Monoclinic Bi4P4Te3S from first principles

Bi4P4Te3S was built from BiAsSe (Pnma) by replacing Se by Te, then replacing As by P, then replacing 25% of the Te by S in an ordered pattern.

Method
Structure relaxed by PBEsol in the program VASP. Also run on that structure: the hybrid HSE06 (VASP) and r2SCAN (GPAW).

Computing times, on virtual CPUs of a shared Intel Xeon server
Method | k-points | One run
PBEsol (VASP) | 4×8×3 | not given
r2SCAN (GPAW) | 4×8×3 | 12 min on 8 CPUs
HSE06 (VASP) | 4×8×4 | not given
One run is the wall time to compute the 12-atom cell from scratch, at fixed geometry with those k-points, plus any analysis of its bands, orbitals and charges, which differs between methods. HSE06 (VASP) takes its exact exchange from every second k-point along each axis.

The formation energy's elemental references include orthorhombic P and the S8 molecule. HSE06 tends to make a metal's bands too wide and its moments too large, so a GGA is often nearer to measurement. The density of states is a broadened average over interpolated bands, and can be 20% or more from the value at the Fermi level itself.

Structure
The crystal is monoclinic (Pm). Its primitive cell in extended XYZ format, in Å:
12
Lattice="8.0684 0 -0.0313 0 3.8499 0 -0.0373 0 9.9454" pbc="T T T"
P 4.762 0.962 9.761
P 3.388 2.887 9.879
P 7.328 2.887 5.073
P 0.631 0.962 5.132
S 4.833 0.962 3.44
Te 3.188 2.887 6.12
Te 7.225 2.887 8.705
Te 0.785 0.962 1.401
Bi 5.386 0.962 7.073
Bi 2.748 2.887 2.58
Bi 6.513 2.887 2.495
Bi 1.362 0.962 7.772

Stability
In PBEsol it is unstable against its elements.

Properties
Property | Method and value
Formation energy (eV/atom) | PBEsol gives 0.024
Volume per atom (Å³) | PBEsol gives 25.74
Density of states within 0.4 eV of E_F (states/eV per atom) | PBEsol gives 0.21, HSE06 gives 0.08, r2SCAN gives 0.15

It has no band gap in PBEsol, and the states at the Fermi level are mainly P p, Bi p and Te p. It has none in HSE06 either. The machine-learned potential MACE-MPA-0 has no result, as it relaxes the crystal to another structure.